Relaxed structures from a DFT study of interstitial Pt in LaAlO3 (R-3c)

They can include metastable forms and reference structures, such as a clean host or a free molecule. Learned potentials proposed many of the starting structures, and made any amorphous part.

A periodic cell (Al40La40O120Pt, charge +1, atomic moments summing to 0.9 μB), relaxed in r2SCAN:
201
Lattice="-2.6844 -4.6495 13.1107 8.0532 7.7492 8.7405 -13.4219 1.5498 4.3702" pbc="T T T"
O -1.32 2.216 3.228
La -5.373 0.009 3.286
O -2.846 0.002 3.312
La -0.012 -0.002 3.293
O 1.356 2.445 3.329
Al -8.054 1.555 4.348
Al -2.683 1.545 4.392
O -6.743 0.658 5.415
O -1.361 0.66 5.422
La -2.673 -1.556 5.487
O -9.416 0.884 5.511
O -4.051 0.885 5.507
O 1.312 0.871 5.51
La -5.363 3.091 5.455
O -2.514 3.093 5.469
La -0.012 3.096 5.468
O 2.84 3.071 5.451
Al -5.347 -0.008 6.548
Al 2.603 4.651 6.542
Al 0.005 -0.007 6.561
Al -2.688 4.647 6.557
La -8.03 1.41 7.545
O -9.391 3.711 7.528
O -6.697 -0.866 7.593
O -1.316 -0.886 7.601
O -10.939 1.539 7.636
O -5.501 1.532 7.625
La -2.667 1.539 7.647
O -0.168 1.552 7.643
O -3.98 3.756 7.604
O 1.331 3.773 7.588
O -6.644 3.918 7.605
O -9.372 -0.657 7.703
O -3.994 -0.668 7.701
O -1.319 3.999 7.699
O 3.903 3.896 7.802
La 5.395 6.716 8.006
Al -2.675 -1.553 8.745
Al -10.804 3.065 8.714
Al -5.298 3.061 8.715
Al 0.003 3.103 8.738
La -8.078 4.134 9.474
O -9.415 2.148 9.74
O -1.362 -2.443 9.776
O -13.253 -0.01 9.843
La -10.749 -0.024 9.833
La -5.355 0.006 9.822
O -2.503 -0.006 9.842
La 0.012 0.005 9.827
O -4.017 2.201 9.769
O 1.336 2.217 9.766
O -5.224 4.622 9.833
La -2.666 4.648 9.834
O 0.175 4.647 9.84
O -1.364 6.85 9.781
O -4.038 -2.215 9.88
O -7.887 -0.047 9.863
O -6.67 2.293 9.851
O -1.349 2.434 9.882
La 2.679 4.657 9.856
O 3.961 6.93 9.875
O 1.297 7.093 9.876
O 6.708 7.139 9.952
Al -5.372 -3.025 10.896
Al -2.668 1.553 10.924
Pt -8.053 6.2 10.926
Al -5.286 6.198 10.937
Al 0.005 6.202 10.923
Al -8.048 1.476 10.954
Al 5.367 6.195 11.007
La -8.065 -1.557 12.028
O -10.917 -1.543 12.008
O -5.534 -1.503 11.988
La -2.672 -1.525 12.016
O -0.168 -1.539 12.007
O -9.383 0.665 11.97
O -3.997 0.682 11.973
O 1.367 0.671 11.96
La -10.739 3.104 12.016
O -8.2 3.1 11.98
La -5.352 3.069 12.025
O -2.843 3.109 12.005
La 0.002 3.096 12.013
O 2.513 3.108 12.009
O -1.276 5.304 11.991
O 4.059 5.308 11.989
O -3.924 5.567 12.041
O -5.523 7.779 12.029
La -2.671 7.753 12.012
O -0.17 7.757 12.011
O -4.005 -3.698 12.111
O -12.058 0.894 12.075
O -6.697 0.888 12.102
O -1.315 0.897 12.071
O -6.49 5.236 12.142
O 1.392 5.565 12.057
Al -10.745 0.004 13.106
Al -5.365 0.013 13.107
Al 0.001 0.009 13.103
Al -2.676 4.649 13.107
Al 2.687 4.655 13.109
Al -8.041 4.606 13.172
O -9.427 -0.882 14.149
O -4.049 -0.893 14.146
O 3.998 3.757 14.147
La -10.754 -3.089 14.204
O -7.92 -3.082 14.226
O -2.482 -3.088 14.215
O -12.104 -0.663 14.249
O -1.368 -0.652 14.245
O -10.567 1.546 14.209
La -8.056 1.539 14.222
O -5.19 1.541 14.218
La -2.674 1.552 14.207
O 0.176 1.552 14.201
La 2.687 1.561 14.186
O -6.77 3.714 14.206
O -1.385 3.743 14.164
O -4.078 3.999 14.226
O 1.297 4.007 14.222
O -7.896 6.223 14.213
La -5.36 6.201 14.208
O -2.505 6.19 14.215
La 0.003 6.173 14.176
O 2.859 6.195 14.215
O -4.039 8.404 14.151
La -5.391 -2.96 14.304
O -6.723 -0.684 14.257
O -9.403 3.965 14.276
Al -13.425 -1.542 15.289
Al -8.074 -1.542 15.302
Al -2.671 -1.541 15.296
Al -10.733 3.101 15.293
Al -5.369 3.097 15.302
Al 0.002 3.103 15.288
Al -2.696 7.741 15.294
O -14.733 -2.419 16.34
O -9.37 -2.435 16.344
O -3.999 6.852 16.345
O -12.059 -2.209 16.428
O -6.678 -2.207 16.435
La -10.747 0.008 16.363
O -8.227 0.005 16.375
La -5.37 0.027 16.415
O -2.862 0.01 16.375
La -0.007 -0.002 16.383
O -6.664 2.193 16.369
O -1.289 2.201 16.364
O -9.366 2.442 16.444
O -3.982 2.458 16.426
O 1.404 2.486 16.385
La -8.055 4.64 16.405
O -5.543 4.649 16.389
La -2.693 4.649 16.383
O -0.177 4.659 16.372
La 2.689 4.66 16.369
O 5.2 4.654 16.382
O -6.681 7.089 16.457
Al 2.674 1.594 17.419
Al -16.038 -3.064 17.506
Al -8.055 1.545 17.482
Al -2.692 1.551 17.482
Al -5.368 6.192 17.487
Al -0.002 6.186 17.483
O 1.123 0.964 18.449
O -10.574 -1.551 18.538
O -6.759 0.635 18.533
O -1.443 0.633 18.548
O -12.108 0.661 18.503
O -4.052 5.303 18.52
O 1.33 5.311 18.488
La -13.409 -1.547 18.557
O -9.426 0.892 18.602
O -4.091 0.896 18.598
O -7.88 3.092 18.582
La -5.368 3.105 18.578
O -2.524 3.091 18.585
La -0.017 3.13 18.565
O 2.834 3.1 18.61
O -6.734 5.529 18.63
O -1.371 5.517 18.617
Al -10.734 0.004 19.583
Al -8.056 4.649 19.668
Al -2.699 4.647 19.666
O -10.892 1.527 20.747
La -8.045 1.543 20.734
O -9.385 3.785 20.685
O -4.018 3.766 20.709
O 1.303 3.906 20.739
O -5.542 1.553 20.75
La -2.703 1.552 20.756
O -0.144 1.577 20.757
O -6.704 3.983 20.824
O -1.35 3.998 20.821
La -5.379 6.194 20.764
Al -5.37 3.097 21.852
Al -0.07 3.139 21.875
O -9.27 2.304 22.789
La -8.05 4.646 22.945
O -5.2 4.647 22.948
O -6.698 2.427 23.002

A periodic cell (Al40La40O120Pt, charge +3, atomic moments summing to 0.9 μB), relaxed in r2SCAN:
201
Lattice="-2.6844 -4.6495 13.1107 8.0532 7.7492 8.7405 -13.4219 1.5498 4.3702" pbc="T T T"
O 1.429 2.412 3.235
La -5.392 0.002 3.317
O -2.778 -0.019 3.326
La 0.024 0.011 3.295
O -1.254 2.191 3.285
Al -8.051 1.551 4.377
Al -2.687 1.55 4.368
O -4.12 0.912 5.446
O -2.581 3.12 5.422
La -0.024 3.089 5.446
O 2.778 3.119 5.415
La -2.678 -1.539 5.485
O -6.798 0.668 5.494
O -1.429 0.688 5.505
O -9.478 0.904 5.456
O 1.254 0.909 5.456
La -5.368 3.106 5.462
Al 2.64 4.613 6.48
Al -10.733 0.005 6.568
Al -5.375 0.006 6.558
Al -0.004 -0.001 6.555
O 4.093 3.829 7.54
O -9.315 -0.68 7.616
O -3.94 -0.667 7.605
La -8.054 1.544 7.649
La -2.702 1.544 7.633
O -6.624 3.982 7.617
O -1.273 3.951 7.59
O -6.632 -0.902 7.658
O -1.263 -0.91 7.65
O -10.841 1.53 7.689
O -5.487 1.537 7.668
O -0.114 1.516 7.676
O -9.302 3.738 7.665
O -3.945 3.746 7.655
O 1.404 3.752 7.686
Al -8.06 -1.542 8.743
Al -2.689 -1.53 8.737
Al -10.736 3.1 8.744
Al -5.371 3.099 8.733
Al -0.075 3.058 8.711
Pt 4.027 5.425 8.74
O -4.111 -2.152 9.816
O -13.31 0.02 9.806
La -10.733 0.008 9.833
O -7.95 0.027 9.806
La -5.381 0.027 9.826
O -2.568 0.015 9.809
La -0.015 -0.021 9.837
O -1.462 2.427 9.805
O -6.802 2.458 9.817
La -8.03 4.649 9.795
La -2.685 4.641 9.829
O -0.049 4.65 9.836
O -5.257 4.651 9.807
O 1.264 7.068 9.833
O 6.649 7.098 9.795
O -1.418 -2.41 9.862
O -9.488 2.244 9.89
O -4.125 2.224 9.87
O 1.205 2.205 9.911
O -1.425 6.904 9.872
O 3.96 7.02 9.941
La 2.228 4.351 10.208
Al -5.37 -3.013 10.898
Al -2.702 1.538 10.915
Al -8.056 1.552 10.925
Al -5.304 6.16 10.897
Al -0.066 6.238 10.955
Al 5.412 6.236 11.001
O -3.889 -3.755 11.94
O -10.85 -1.571 12.047
O -5.471 -1.557 12.049
O -0.117 -1.564 12.042
La -13.389 -1.533 11.99
La -8.056 -1.524 12.012
La -2.67 -1.528 12.016
O -9.317 0.646 12.03
O 1.426 0.603 12.036
O -3.947 0.654 12.029
O -12 0.862 11.983
O -6.626 0.866 11.977
O -1.267 0.861 11.99
La -10.75 3.082 12.023
La -5.358 3.083 12.012
O -2.779 3.076 12.045
O -6.634 5.331 12.018
O 4.075 5.291 12.02
O -3.944 5.494 11.98
O -5.321 7.749 12.016
O -0.113 7.748 12.044
La -2.685 7.757 12.023
La -0.146 3.041 12.132
O 2.53 3.023 12.13
O -8.147 3.058 12.054
O -1.295 5.324 12.059
O 1.345 5.51 12.07
Al -10.738 -0.004 13.114
Al -5.369 0.005 13.108
Al 0.004 -0.02 13.115
Al -8.016 4.559 13.11
Al -2.703 4.657 13.122
Al 2.681 4.653 13.193
La -10.748 -3.083 14.21
O -7.96 -3.058 14.169
La -5.357 -3.081 14.2
O -2.571 -3.065 14.175
O -9.48 -0.865 14.245
O -4.106 -0.862 14.239
O -12.16 -0.653 14.193
O -6.79 -0.645 14.191
O -1.421 -0.639 14.202
La -8.05 1.525 14.211
La -2.717 1.533 14.232
La 2.683 1.534 14.203
O -10.636 1.558 14.173
O -5.257 1.571 14.176
O 0.113 1.569 14.174
O -6.792 3.779 14.242
O -1.432 3.77 14.241
O 3.951 3.785 14.239
O -9.496 3.986 14.216
O -4.117 4.004 14.192
O 1.254 4.016 14.243
O -7.92 6.188 14.216
La -5.333 6.212 14.2
O -2.602 6.218 14.193
La -0.025 6.203 14.227
O 2.803 6.223 14.191
O -4.096 8.448 14.262
Al -8.051 -1.551 15.297
Al -13.405 -1.538 15.307
Al -2.681 -1.549 15.296
Al -10.737 3.014 15.324
Al -5.372 3.102 15.298
Al -0.003 3.1 15.32
O -6.619 -2.244 16.332
O -9.305 -2.457 16.405
O -14.645 -2.427 16.416
O -11.981 -2.224 16.352
La -10.726 -0.026 16.396
O -8.157 -0.026 16.416
La -5.373 -0.007 16.39
O -2.797 -0.019 16.416
La -0.006 -0.011 16.368
O -6.627 2.187 16.39
O -1.258 2.184 16.399
O -9.31 2.402 16.361
O -3.941 2.427 16.356
O 1.418 2.415 16.352
La -8.064 4.637 16.403
O -5.493 4.634 16.411
O -0.133 4.627 16.434
O 5.255 4.631 16.418
La -2.69 4.652 16.401
La 2.685 4.665 16.39
O -3.948 6.847 16.402
O -6.623 7.066 16.35
Al 2.687 1.546 17.399
Al -16.032 -3.058 17.512
Al -8.047 1.543 17.479
Al -2.684 1.551 17.484
Al -5.369 6.199 17.479
O -7.921 3.122 18.528
O 2.838 3.177 18.462
La -13.405 -1.543 18.587
O -10.62 -1.536 18.554
O -12.167 0.668 18.617
O -6.792 0.68 18.605
O -1.43 0.683 18.613
O -9.474 0.902 18.564
O -4.106 0.903 18.56
O 1.294 0.909 18.573
La -5.363 3.099 18.562
O -2.56 3.115 18.552
La 0.011 3.112 18.559
O -4.112 5.322 18.607
O 1.257 5.348 18.602
O -6.796 5.566 18.563
O -1.426 5.562 18.573
Al -8.05 4.649 19.643
Al -10.732 -0.005 19.664
Al -5.373 -0.005 19.654
Al -2.682 4.648 19.665
La 3.14 1.848 20.384
La -8.029 1.547 20.736
O -0.133 1.562 20.746
O -9.307 3.733 20.719
O 1.442 3.763 20.746
O -6.621 3.98 20.721
O -1.262 3.97 20.72
O -10.857 1.526 20.771
O -5.451 1.531 20.769
La -2.721 1.537 20.763
O -3.936 3.746 20.771
Al -5.35 3.093 21.841
Al -0.037 3.19 21.853
La -7.908 4.708 22.831
O -9.399 2.239 22.893
O -6.759 2.425 22.904
O -5.274 4.673 22.917

A periodic cell (Al16La16O48Pt, charge +3, net moment 1 μB), relaxed in HSE06:
81
Lattice="-5.3688 3.0997 8.7405 -5.3688 -3.0997 -8.7405 0 -6.1993 8.7405" pbc="T T T"
La -5.366 -3.109 -5.476
O -5.331 -4.614 -3.354
O -4.128 -2.181 -3.305
O -6.828 -2.373 -3.166
Al -5.43 -3.16 -2.278
La -2.211 -1.231 -1.489
O -3.934 -3.888 -1.226
La -5.375 -6.207 -1.106
La -8.1 -1.556 -1.104
O -5.431 -1.575 -1.061
O -6.61 -4.002 -1.022
Pt -4.035 -2.329 -0.011
O -5.333 -7.708 1.021
O -2.638 -3.083 1.039
O -6.821 -0.688 1.025
O -1.459 -0.655 1
O -4.169 -5.298 1.054
O -8.137 -3.085 1.062
O -6.898 -5.525 1.226
O -9.518 -0.816 1.188
O -4.135 -0.77 1.204
La -5.857 -3.425 1.467
Al -5.376 -6.281 2.2
Al -8.122 -1.517 2.195
Al -2.639 -1.498 2.256
O -1.241 -2.285 3.143
O -3.928 -6.921 3.173
O -6.598 -7.152 3.324
La -2.688 -4.668 3.285
O -3.941 -2.477 3.282
O -9.326 -2.442 3.322
O -6.695 -2.245 3.289
O -8.141 -0.025 3.3
La -5.394 0.004 3.297
O -2.738 -0.043 3.332
La -8.184 -4.701 3.364
O -5.484 -4.735 3.386
Al -5.374 -3.105 4.433
Al -0.027 -3.083 4.357
Al -2.673 1.525 4.361
O -2.585 -6.122 5.331
O -8.019 -6.162 5.395
La -5.38 -6.189 5.434
O -6.824 -3.745 5.449
O -1.471 -3.705 5.394
La -8.045 -1.562 5.42
O -5.297 -1.533 5.418
O -6.743 0.687 5.429
O -4.112 0.884 5.396
O -9.506 -3.937 5.538
O -4.141 -3.936 5.544
La -2.702 -1.55 5.453
Al -2.693 -4.575 6.518
Al -5.316 -0.04 6.523
Al -8.043 -4.649 6.568
O -6.594 -5.387 7.528
O -1.171 -5.331 7.491
O -3.919 -0.741 7.529
La -5.374 -3.098 7.629
O -3.9 -5.559 7.664
O -9.255 -5.545 7.702
O -8.107 -3.155 7.695
O -2.736 -3.148 7.696
O -6.616 -0.87 7.692
O -5.301 1.527 7.655
Al -5.407 -6.09 8.732
Al -8.03 -1.667 8.726
Al -2.757 -1.593 8.701
Al -10.681 -6.164 8.757
La -8.063 -4.661 9.829
O -5.331 -4.602 9.763
La -2.695 -4.649 9.823
O -4.183 -2.212 9.756
La -5.338 -0.001 9.823
O -6.844 -2.371 9.93
Al -5.394 -3.108 10.891
O -3.931 -3.82 11.921
O -6.614 -4.012 12.01
O -5.418 -1.595 12.063
Al -8.064 -4.652 13.025
La -5.255 -3.056 14.094

A periodic cell (Al16La16O48Pt, charge +2), relaxed in HSE06:
81
Lattice="-5.3688 3.0997 8.7405 -5.3688 -3.0997 -8.7405 0 -6.1993 8.7405" pbc="T T T"
La -5.371 -3.113 -5.471
O -5.316 -4.607 -3.343
O -4.11 -2.183 -3.316
O -6.828 -2.393 -3.193
Al -5.42 -3.127 -2.258
La -2.234 -1.25 -1.474
O -3.939 -3.895 -1.226
La -5.372 -6.192 -1.099
La -8.072 -1.564 -1.098
O -5.494 -1.549 -1.107
O -6.619 -4.013 -1.028
Pt -4.032 -2.327 -0.013
O -5.325 -7.703 1.015
O -1.449 -0.644 1.007
O -4.172 -5.295 1.063
O -8.13 -3.078 1.058
O -2.575 -3.108 1.084
O -6.826 -0.672 1.056
O -6.9 -5.522 1.229
O -9.52 -0.818 1.186
O -4.13 -0.762 1.203
La -5.838 -3.41 1.454
Al -5.379 -6.276 2.201
Al -8.125 -1.516 2.197
Al -2.649 -1.531 2.235
O -3.926 -6.915 3.172
O -1.242 -2.265 3.172
O -6.598 -7.161 3.315
La -2.701 -4.65 3.258
O -3.96 -2.475 3.292
O -9.33 -2.449 3.319
O -6.702 -2.249 3.292
O -2.753 -0.05 3.321
O -8.15 -0.03 3.308
La -5.39 -0.01 3.287
La -8.177 -4.694 3.361
O -5.494 -4.735 3.39
Al -5.375 -3.105 4.434
Al -0.027 -3.081 4.363
Al -2.673 1.523 4.355
O -2.575 -6.123 5.329
O -8.004 -6.16 5.393
O -1.47 -3.697 5.403
La -8.048 -1.548 5.432
O -5.286 -1.527 5.41
La -2.696 -1.546 5.447
O -6.737 0.691 5.427
O -4.108 0.892 5.398
La -5.367 -6.207 5.46
O -9.508 -3.942 5.537
O -4.142 -3.941 5.546
O -6.826 -3.732 5.459
Al -2.69 -4.58 6.517
Al -5.313 -0.042 6.521
Al -8.045 -4.645 6.57
O -6.601 -5.363 7.544
O -1.17 -5.336 7.49
O -3.917 -0.739 7.53
La -5.378 -3.102 7.634
O -9.254 -5.554 7.696
O -3.898 -5.561 7.654
O -2.745 -3.154 7.702
O -8.125 -3.147 7.703
O -6.611 -0.887 7.663
O -5.309 1.52 7.66
Al -5.412 -6.127 8.722
Al -8.026 -1.63 8.736
Al -2.757 -1.593 8.705
Al -10.681 -6.164 8.753
La -8.062 -4.655 9.824
La -2.697 -4.665 9.816
O -5.314 -4.611 9.756
O -4.185 -2.203 9.761
La -5.367 0.007 9.816
O -6.837 -2.395 9.915
Al -5.392 -3.112 10.889
O -3.928 -3.814 11.92
O -6.61 -4.025 12.001
O -5.432 -1.596 12.065
Al -8.063 -4.652 13.023
La -5.26 -3.061 14.096

A periodic cell (Al16La16O48Pt, charge +1, net moment 1 μB), relaxed in HSE06:
81
Lattice="-5.3688 3.0997 8.7405 -5.3688 -3.0997 -8.7405 0 -6.1993 8.7405" pbc="T T T"
La -5.352 -3.096 -5.422
Al -8.048 -1.568 -4.322
O -6.683 -2.439 -3.374
O -4.138 -2.202 -3.304
O -5.198 -4.703 -3.24
Al -5.431 -3.109 -2.165
Pt -2.682 -3.098 -2.164
O -6.791 -3.91 -1.189
La -5.36 -6.176 -1.079
La -8.05 -1.564 -1.073
O -5.506 -1.51 -1.096
O -4.235 -3.901 -0.847
La -2.651 -1.025 -0.726
Al -8.055 -4.626 -0.01
Al -2.69 -4.685 0.064
O -6.675 -5.522 0.997
O -9.375 -0.883 1.007
O -7.883 -3.122 1.113
La -5.369 -3.088 1.136
O -2.538 -3.091 1.138
O -4.066 -0.813 1.123
O -5.168 -7.767 1.168
O -3.954 -5.404 1.217
O -6.711 -0.7 1.165
O -1.315 -0.66 1.231
Al -8.053 -1.547 2.133
Al -5.333 -6.203 2.204
Al -2.682 -1.548 2.275
O -6.754 -7.013 3.216
La -8.03 -4.758 3.214
O -5.503 -4.642 3.244
O -9.419 -2.438 3.176
O -4.024 -2.393 3.245
La -2.693 -4.663 3.289
O -6.669 -2.281 3.285
O -8.2 -0.005 3.272
La -5.367 -0.008 3.274
O -2.851 0.028 3.294
O -4.051 -6.862 3.409
O -1.36 -2.213 3.401
Al -2.676 -7.71 4.346
Al -5.307 -3.131 4.368
Al -0.059 -3.134 4.362
La -8.081 -2.069 5.133
O -9.37 -4.064 5.324
O -6.5 0.805 5.256
O -3.986 -3.978 5.366
O -7.876 -6.259 5.538
La -5.358 -6.198 5.485
O -6.645 -3.917 5.517
O -5.231 -1.585 5.506
La -2.687 -1.532 5.482
O -2.527 -6.21 5.555
O -1.305 -3.821 5.559
O -3.944 0.813 5.595
Al -8.052 -4.72 6.597
Al -2.684 -4.574 6.552
Al -5.303 0.014 6.574
O -9.431 -5.471 7.592
O -4.091 -5.378 7.631
O -8.206 -3.083 7.594
O -2.862 -3.036 7.613
O -5.535 1.609 7.647
La -5.378 -3.095 7.662
O -6.596 -0.892 7.715
O -6.749 -5.316 7.782
O -1.366 -5.23 7.825
O -4.051 -0.655 7.784
Al -10.677 -6.16 8.787
Al -5.429 -6.163 8.781
O -6.683 -2.432 9.741
La -5.384 0.002 9.83
O -5.229 -4.651 9.904
La -8.044 -4.632 9.861
La -2.701 -4.536 9.935
O -3.982 -2.279 9.935
Al -5.402 -3.092 10.946
O -6.78 -3.893 11.932
O -5.568 -1.529 11.983
O -4.06 -3.773 12.152
La -5.375 -3.119 14.23

A periodic cell (Al16La16O48Pt), relaxed in HSE06:
81
Lattice="-5.3688 3.0997 8.7405 -5.3688 -3.0997 -8.7405 0 -6.1993 8.7405" pbc="T T T"
La -5.355 -3.086 -5.465
Al -5.369 -6.163 -4.368
Al -2.682 -1.561 -4.332
O -6.639 -2.316 -3.547
O -5.231 -4.609 -3.321
O -4.026 -2.208 -3.191
Al -5.565 -3.038 -2.266
O -7.172 -3.722 -1.464
Pt -3.156 -3.613 -1.263
O -5.616 -1.459 -1.192
La -5.324 -6.233 -1.111
La -8.093 -1.539 -1.105
La -2.592 -1.128 -1.085
O -4.993 -3.966 -0.836
Al -8.059 -4.6 -0.052
Al -5.366 -0.007 -0.003
O -6.591 -5.451 0.904
O -3.964 -0.945 0.943
O -9.334 -0.846 0.986
O -5.182 -7.772 1.141
O -7.874 -3.101 1.083
O -1.29 -0.735 1.137
La -5.355 -3.049 1.197
O -6.647 -0.71 1.193
O -3.88 -5.463 1.355
O -2.375 -3.284 1.352
Al -8.034 -1.565 2.126
Al -5.341 -6.197 2.202
Al -2.645 -1.573 2.18
O -6.813 -6.945 3.117
O -9.387 -2.398 3.176
O -4.03 -2.37 3.21
O -2.858 0.052 3.192
La -8.027 -4.665 3.264
O -5.514 -4.637 3.283
O -6.694 -2.28 3.303
O -8.192 -0.022 3.263
La -5.339 0.026 3.287
La -2.653 -4.663 3.407
O -1.336 -2.162 3.402
O -4.099 -6.923 3.456
Al -8.051 -7.725 4.347
Al -5.332 -3.103 4.373
La -8.021 -1.664 5.182
O -6.624 0.724 5.33
O -9.323 -3.898 5.392
O -3.977 -3.93 5.37
O -5.212 -1.546 5.436
La -2.716 -1.525 5.384
O -7.888 -6.18 5.484
La -5.374 -6.216 5.474
O -2.485 -6.147 5.5
O -1.287 -3.788 5.548
O -6.659 -3.784 5.564
O -3.941 0.812 5.56
Al -5.358 0.024 6.546
Al -8.017 -4.638 6.601
Al -2.67 -4.54 6.556
O -9.432 -5.466 7.553
O -4.061 -5.407 7.568
La -5.347 -3.08 7.625
O -2.85 -3.041 7.622
O -6.554 -0.862 7.613
O -5.491 1.64 7.588
O -6.719 -5.321 7.785
O -1.354 -5.236 7.781
O -8.146 -3.201 7.818
O -4.18 -0.707 7.854
Al -10.691 -6.173 8.756
Al -7.894 -1.822 9.123
La -2.657 -4.569 9.846
O -6.479 -2.531 9.771
La -5.346 -0.008 9.833
La -8.016 -4.742 9.873
O -5.119 -4.732 9.931
O -3.876 -2.31 9.999
Al -5.308 -3.135 10.984
O -6.768 -3.933 11.941
O -5.501 -1.53 12.036
O -4.083 -3.785 12.198
La -5.32 -3.08 14.208

A periodic cell (Al16La16O48Pt, charge +4), relaxed in HSE06:
81
Lattice="-5.3688 3.0997 8.7405 -5.3688 -3.0997 -8.7405 0 -6.1993 8.7405" pbc="T T T"
La -5.38 -3.084 -5.444
Al -2.751 -1.544 -4.314
O -5.235 -4.552 -3.354
O -6.815 -2.361 -3.171
O -4.138 -2.062 -3.199
Al -5.352 -3.047 -2.201
O -3.656 -3.852 -1.202
La -5.399 -6.238 -1.074
La -8.015 -1.544 -1.08
La -3.137 -0.792 -1.066
O -6.431 -4.013 -1.014
O -5.457 -1.541 -0.971
Al -8.008 -4.638 -0.017
Al -5.583 0.033 0.132
Al -0.066 0.007 0.054
O -2.419 -3.119 0.838
O -5.3 -7.677 1.024
O -7.998 -3.057 1.034
O -4.206 -5.216 1.144
La -5.442 -3.088 1.145
O -4.16 -0.774 1.147
O -1.523 -0.553 1.056
O -6.84 -5.467 1.217
O -9.559 -0.847 1.208
O -6.877 -0.654 1.165
Al -5.387 -6.185 2.209
Al -8.082 -1.562 2.219
Al -2.665 -1.496 2.172
O -3.901 -2.547 3.11
O -3.944 -6.907 3.225
O -6.637 -2.284 3.245
O -1.229 -2.25 3.165
O -6.634 -7.127 3.297
La -8.045 -4.675 3.296
La -2.691 -4.675 3.337
O -9.298 -2.508 3.296
La -5.35 0 3.262
O -5.494 -4.706 3.393
O -8.19 -0.065 3.428
O -2.79 -0.052 3.373
Al -10.72 -3.092 4.374
Al -5.322 -3.087 4.357
O -5.109 -1.471 5.265
O -7.961 -6.116 5.382
La -5.498 -6.145 5.374
O -1.365 -3.686 5.432
La -8.077 -1.7 5.353
La -2.582 -1.534 5.409
O -2.626 -6.095 5.454
O -4.043 -3.866 5.478
O -4.124 1.024 5.455
O -9.465 -3.911 5.557
O -6.739 -3.719 5.558
O -6.829 0.542 5.734
Al -5.084 -0.106 6.436
Al -2.614 -4.461 6.464
Al -8.093 -4.683 6.609
O -3.741 -0.695 7.479
O -9.423 -5.721 7.615
O -6.723 -5.423 7.644
O -1.318 -5.354 7.568
O -6.366 -1.252 7.617
O -4.133 -5.26 7.668
La -5.307 -3.236 7.675
O -2.68 -3.101 7.693
Pt -7.331 0.313 7.657
O -8.248 -3.282 7.844
O -5.569 1.252 7.787
Al -8.137 -1.832 8.904
O -5.385 -4.626 9.849
O -4.149 -2.224 9.776
La -8.134 -4.73 9.93
La -2.677 -4.514 9.958
O -6.9 -2.484 10.035
La -5.24 -0.064 9.982
Al -5.412 -3.133 10.975
O -3.93 -3.807 11.941
O -5.444 -1.604 12.092
O -6.606 -4.088 12.204
Al -2.698 -4.638 13.129
La -5.364 -3.053 14.197

A periodic cell (Al16La16O48Pt, charge +4), relaxed in DD-RSH-CAM:
81
Lattice="-5.3688 3.0997 8.7405 -5.3688 -3.0997 -8.7405 0 -6.1993 8.7405" pbc="T T T"
La -5.384 -3.083 -5.444
Al -2.761 -1.541 -4.32
O -5.239 -4.552 -3.353
O -6.812 -2.351 -3.177
O -4.137 -2.067 -3.199
Al -5.362 -3.041 -2.21
O -3.637 -3.862 -1.202
La -5.398 -6.237 -1.075
La -8.019 -1.544 -1.081
La -3.132 -0.801 -1.066
O -6.43 -4.004 -1.018
O -5.455 -1.54 -0.972
Al -8.008 -4.637 -0.021
Al -5.587 0.032 0.134
Al -0.068 0.017 0.062
O -2.407 -3.131 0.83
O -5.311 -7.676 1.031
O -8.001 -3.058 1.034
O -4.201 -5.224 1.142
La -5.442 -3.087 1.146
O -4.159 -0.772 1.144
O -1.523 -0.557 1.054
O -6.835 -5.458 1.213
O -9.558 -0.842 1.209
O -6.876 -0.66 1.164
Al -5.388 -6.18 2.207
Al -8.082 -1.562 2.219
Al -2.663 -1.485 2.179
O -3.899 -2.537 3.107
O -3.955 -6.909 3.229
O -6.638 -2.287 3.244
O -1.231 -2.25 3.168
O -6.643 -7.108 3.298
La -8.047 -4.673 3.297
La -2.693 -4.672 3.335
O -9.3 -2.504 3.297
La -5.35 0.001 3.263
O -5.487 -4.7 3.389
O -8.189 -0.063 3.425
O -2.784 -0.042 3.369
Al -10.72 -3.093 4.375
Al -5.319 -3.084 4.357
La -8.079 -1.698 5.349
O -5.111 -1.472 5.265
O -7.972 -6.117 5.388
La -5.504 -6.14 5.375
O -1.363 -3.691 5.43
La -2.585 -1.533 5.407
O -2.631 -6.095 5.455
O -4.035 -3.86 5.474
O -4.122 1.014 5.456
O -9.463 -3.908 5.559
O -6.739 -3.725 5.554
O -6.826 0.53 5.741
Al -5.081 -0.111 6.436
Al -2.613 -4.458 6.463
Al -8.094 -4.682 6.613
O -3.74 -0.699 7.478
O -9.429 -5.715 7.623
O -6.729 -5.428 7.649
O -1.32 -5.356 7.568
O -6.352 -1.255 7.611
O -4.125 -5.272 7.67
La -5.301 -3.251 7.675
O -2.671 -3.098 7.688
Pt -7.32 0.295 7.657
O -8.24 -3.281 7.844
O -5.57 1.237 7.787
Al -8.138 -1.835 8.907
O -4.146 -2.228 9.777
La -8.135 -4.729 9.931
O -5.395 -4.63 9.853
La -2.678 -4.507 9.96
O -6.897 -2.484 10.032
La -5.24 -0.059 9.985
Al -5.416 -3.135 10.974
O -3.94 -3.81 11.946
O -5.442 -1.604 12.09
O -6.615 -4.083 12.208
Al -2.703 -4.635 13.131
La -5.363 -3.053 14.2
